Relaxed structures: Mo3Se5Te

In Mo3Se5Te, every Mo atom was replaced by Sn or W. Each began in the structure of Mo3Se5Te, and the atoms and the lattice relaxed within its symmetry.

Mo3Se5Te (Cm), relaxed in rev-vdW-DF2 (VASP):
{"group": "Cm", "cell": {"a": 13.394, "b": 3.346, "c": 10.19, "beta": 122.53}, "sites": [["Mo", "2a", 0.0571, 0.5, 0.116], ["Mo", "2a", 0.219, 0, 0.4445], ["Mo", "2a", 0.3854, 0.5, 0.7741], ["Se", "2a", 0.162, 0.5, 0.5818], ["Se", "2a", 0.2241, 0, 0.1996], ["Se", "2a", 0.3351, 0, 0.9174], ["Se", "2a", 0.3853, 0.5, 0.5245], ["Se", "2a", 0.4965, 0.5, 0.2496], ["Te", "2a", 0.0702, 0.5, 0.8587]]}

W3Se5Te (Cm), relaxed in rev-vdW-DF2 (VASP):
{"group": "Cm", "cell": {"a": 13.511, "b": 3.345, "c": 10.233, "beta": 122.91}, "sites": [["Se", "2a", 0.1623, 0.5, 0.5817], ["Se", "2a", 0.2238, 0, 0.2001], ["Se", "2a", 0.3353, 0, 0.917], ["Se", "2a", 0.385, 0.5, 0.5247], ["Se", "2a", 0.4967, 0.5, 0.2492], ["Te", "2a", 0.07, 0.5, 0.859], ["W", "2a", 0.0571, 0.5, 0.1159], ["W", "2a", 0.219, 0, 0.4448], ["W", "2a", 0.3856, 0.5, 0.7739]]}

Sn3Se5Te (Cm), held on the lattice of Mo3Se5Te, relaxed in rev-vdW-DF2 (VASP):
{"group": "Cm", "cell": {"a": 13.392, "b": 3.346, "c": 10.19, "beta": 122.53}, "sites": [["Se", "2a", 0.0186, 0, 0.7747], ["Se", "2a", 0.0838, 0, 0.4389], ["Se", "2a", 0.2122, 0.5, 0.041], ["Se", "2a", 0.2295, 0.5, 0.7798], ["Se", "2a", 0.3698, 0, 0.4366], ["Sn", "2a", 0.135, 0, 0.2019], ["Sn", "2a", 0.283, 0.5, 0.5608], ["Sn", "2a", 0.4256, 0, 0.9059], ["Te", "2a", 0.4078, 0, 0.1941]]}
